Relaxed structures: AgInPtO4

In AgInPtO4, one In atom in 4 was replaced by Ga, Ge or Pb. All runs used one cell of 28 atoms, in which the atoms and the lattice relaxed.

AgInPtO4 (Imma), relaxed in r2SCAN:
{"group": "Imma", "cell": {"a": 6.289, "b": 6.557, "c": 9.161}, "sites": [["Ag", "4e", 0, 0.25, 0.6329], ["In", "4a", 0, 0, 0], ["O", "8h", 0, 0.0522, 0.24], ["O", "8i", 0.2231, 0.25, 0.0285], ["Pt", "4c", 0.25, 0.25, 0.25]]}

AgInPtO4 (Imma), relaxed in PBEsol:
{"group": "Imma", "cell": {"a": 6.277, "b": 6.525, "c": 9.138}, "sites": [["Ag", "4e", 0, 0.25, 0.6322], ["In", "4a", 0, 0, 0], ["O", "8h", 0, 0.0518, 0.2411], ["O", "8i", 0.2252, 0.25, 0.0287], ["Pt", "4c", 0.25, 0.25, 0.25]]}

AgInPtO4 (Imma), relaxed in r2SCAN+rVV10:
{"group": "Imma", "cell": {"a": 6.261, "b": 6.541, "c": 9.111}, "sites": [["Ag", "4e", 0, 0.25, 0.6348], ["In", "4a", 0, 0, 0], ["O", "8h", 0, 0.0517, 0.2404], ["O", "8i", 0.2239, 0.25, 0.0277], ["Pt", "4c", 0.25, 0.25, 0.25]]}

Ga substituting for In in AgInPtO4 (Imma), 1 in 4, relaxed in r2SCAN:
{"group": "P2/m", "cell": {"a": 6.421, "b": 6.301, "c": 9.092, "beta": 92.46}, "sites": [["Ag", "2m", 0.2581, 0, 0.3707], ["Ag", "2n", 0.2204, 0.5, 0.1202], ["Ga", "1d", 0.5, 0, 0], ["In", "1a", 0, 0, 0], ["In", "1f", 0, 0.5, 0.5], ["In", "1h", 0.5, 0.5, 0.5], ["O", "2m", 0.0588, 0, 0.7621], ["O", "2m", 0.4636, 0, 0.7764], ["O", "2n", 0.0613, 0.5, 0.7419], ["O", "2n", 0.4623, 0.5, 0.7453], ["O", "4o", 0.2524, 0.2753, 0.5324], ["O", "4o", 0.2696, 0.2121, 0.9783], ["Pt", "4o", 0.262, 0.2493, 0.7559]]}

Ga substituting for In in AgInPtO4 (Imma), 1 in 4, relaxed in PBEsol:
{"group": "P2/m", "cell": {"a": 6.396, "b": 6.285, "c": 9.07, "beta": 92.47}, "sites": [["Ag", "2m", 0.2584, 0, 0.3712], ["Ag", "2n", 0.2186, 0.5, 0.1194], ["Ga", "1d", 0.5, 0, 0], ["In", "1a", 0, 0, 0], ["In", "1f", 0, 0.5, 0.5], ["In", "1h", 0.5, 0.5, 0.5], ["O", "2m", 0.0584, 0, 0.7609], ["O", "2m", 0.4638, 0, 0.7748], ["O", "2n", 0.0611, 0.5, 0.7429], ["O", "2n", 0.4626, 0.5, 0.7464], ["O", "4o", 0.2522, 0.2731, 0.5326], ["O", "4o", 0.2694, 0.2142, 0.9779], ["Pt", "4o", 0.2619, 0.2493, 0.7557]]}

Ga substituting for In in AgInPtO4 (Imma), 1 in 4, relaxed in r2SCAN+rVV10:
{"group": "P2/m", "cell": {"a": 6.396, "b": 6.276, "c": 9.054, "beta": 92.64}, "sites": [["Ag", "2m", 0.259, 0, 0.3698], ["Ag", "2n", 0.2183, 0.5, 0.1204], ["Ga", "1d", 0.5, 0, 0], ["In", "1a", 0, 0, 0], ["In", "1f", 0, 0.5, 0.5], ["In", "1h", 0.5, 0.5, 0.5], ["O", "2m", 0.0582, 0, 0.7617], ["O", "2m", 0.4645, 0, 0.7765], ["O", "2n", 0.061, 0.5, 0.7418], ["O", "2n", 0.4636, 0.5, 0.7457], ["O", "4o", 0.2524, 0.2744, 0.5319], ["O", "4o", 0.2698, 0.2127, 0.9788], ["Pt", "4o", 0.2623, 0.2493, 0.7559]]}

Ge substituting for In in AgInPtO4 (Imma), 1 in 4, relaxed in r2SCAN:
{"group": "P2/m", "cell": {"a": 6.433, "b": 6.357, "c": 9.013, "beta": 92.54}, "sites": [["Ag", "2m", 0.2491, 0, 0.3724], ["Ag", "2n", 0.2185, 0.5, 0.125], ["Ge", "1d", 0.5, 0, 0], ["In", "1a", 0, 0, 0], ["In", "1f", 0, 0.5, 0.5], ["In", "1h", 0.5, 0.5, 0.5], ["O", "2m", 0.0628, 0, 0.7658], ["O", "2m", 0.475, 0, 0.7847], ["O", "2n", 0.0658, 0.5, 0.7439], ["O", "2n", 0.4639, 0.5, 0.7464], ["O", "4o", 0.2526, 0.2762, 0.5328], ["O", "4o", 0.2811, 0.2062, 0.9848], ["Pt", "4o", 0.2667, 0.249, 0.7579]]}

Ge substituting for In in AgInPtO4 (Imma), 1 in 4, relaxed in PBEsol:
{"group": "P2/m", "cell": {"a": 6.436, "b": 6.301, "c": 9.02, "beta": 92.68}, "sites": [["Ag", "2m", 0.2476, 0, 0.3713], ["Ag", "2n", 0.217, 0.5, 0.1269], ["Ge", "1d", 0.5, 0, 0], ["In", "1a", 0, 0, 0], ["In", "1f", 0, 0.5, 0.5], ["In", "1h", 0.5, 0.5, 0.5], ["O", "2m", 0.0628, 0, 0.7642], ["O", "2m", 0.4733, 0, 0.7815], ["O", "2n", 0.067, 0.5, 0.7449], ["O", "2n", 0.4652, 0.5, 0.7473], ["O", "4o", 0.2528, 0.2733, 0.5337], ["O", "4o", 0.2806, 0.2099, 0.9835], ["Pt", "4o", 0.2669, 0.2491, 0.7577]]}

Ge substituting for In in AgInPtO4 (Imma), 1 in 4, relaxed in r2SCAN+rVV10:
{"group": "P2/m", "cell": {"a": 6.41, "b": 6.331, "c": 8.979, "beta": 92.69}, "sites": [["Ag", "2m", 0.2495, 0, 0.3715], ["Ag", "2n", 0.2166, 0.5, 0.1245], ["Ge", "1d", 0.5, 0, 0], ["In", "1a", 0, 0, 0], ["In", "1f", 0, 0.5, 0.5], ["In", "1h", 0.5, 0.5, 0.5], ["O", "2m", 0.0619, 0, 0.7653], ["O", "2m", 0.4753, 0, 0.7844], ["O", "2n", 0.0656, 0.5, 0.7439], ["O", "2n", 0.4655, 0.5, 0.7468], ["O", "4o", 0.2526, 0.2753, 0.5323], ["O", "4o", 0.2812, 0.2067, 0.9852], ["Pt", "4o", 0.2669, 0.249, 0.7578]]}

Pb substituting for In in AgInPtO4 (Imma), 1 in 4, spin-polarized, relaxed in r2SCAN:
{"group": "P2/m", "cell": {"a": 6.652, "b": 6.27, "c": 9.247, "beta": 92.05}, "sites": [["Ag", "2m", 0.2496, 0, 0.6364], ["Ag", "2n", 0.2748, 0.5, 0.8692], ["In", "1a", 0, 0, 0], ["In", "1f", 0, 0.5, 0.5], ["In", "1h", 0.5, 0.5, 0.5], ["O", "2m", 0.0443, 0, 0.2422], ["O", "2m", 0.4325, 0, 0.2556], ["O", "2n", 0.0427, 0.5, 0.2618], ["O", "2n", 0.4375, 0.5, 0.264], ["O", "4o", 0.2313, 0.2352, 0.0373], ["O", "4o", 0.2481, 0.2776, 0.475], ["Pb", "1d", 0.5, 0, 0], ["Pt", "4o", 0.2395, 0.2505, 0.2553]]}

Pb substituting for In in AgInPtO4 (Imma), 1 in 4, spin-polarized, relaxed in PBEsol:
{"group": "P2/m", "cell": {"a": 6.617, "b": 6.264, "c": 9.209, "beta": 91.74}, "sites": [["Ag", "2m", 0.2497, 0, 0.6353], ["Ag", "2n", 0.2731, 0.5, 0.8695], ["In", "1a", 0, 0, 0], ["In", "1f", 0, 0.5, 0.5], ["In", "1h", 0.5, 0.5, 0.5], ["O", "2m", 0.0452, 0, 0.2432], ["O", "2m", 0.4346, 0, 0.2548], ["O", "2n", 0.0439, 0.5, 0.2604], ["O", "2n", 0.439, 0.5, 0.2624], ["O", "4o", 0.2334, 0.236, 0.0363], ["O", "4o", 0.2483, 0.2757, 0.4746], ["Pb", "1d", 0.5, 0, 0], ["Pt", "4o", 0.2409, 0.2505, 0.2548]]}

Pb substituting for In in AgInPtO4 (Imma), 1 in 4, spin-polarized, relaxed in r2SCAN+rVV10:
{"group": "P2/m", "cell": {"a": 6.638, "b": 6.241, "c": 9.187, "beta": 92.07}, "sites": [["Ag", "2m", 0.2495, 0, 0.639], ["Ag", "2n", 0.2734, 0.5, 0.8662], ["In", "1a", 0, 0, 0], ["In", "1f", 0, 0.5, 0.5], ["In", "1h", 0.5, 0.5, 0.5], ["O", "2m", 0.0442, 0, 0.2423], ["O", "2m", 0.4335, 0, 0.2555], ["O", "2n", 0.0423, 0.5, 0.2611], ["O", "2n", 0.4382, 0.5, 0.2635], ["O", "4o", 0.2322, 0.2358, 0.0357], ["O", "4o", 0.2481, 0.2768, 0.4759], ["Pb", "1d", 0.5, 0, 0], ["Pt", "4o", 0.2399, 0.2505, 0.2551]]}
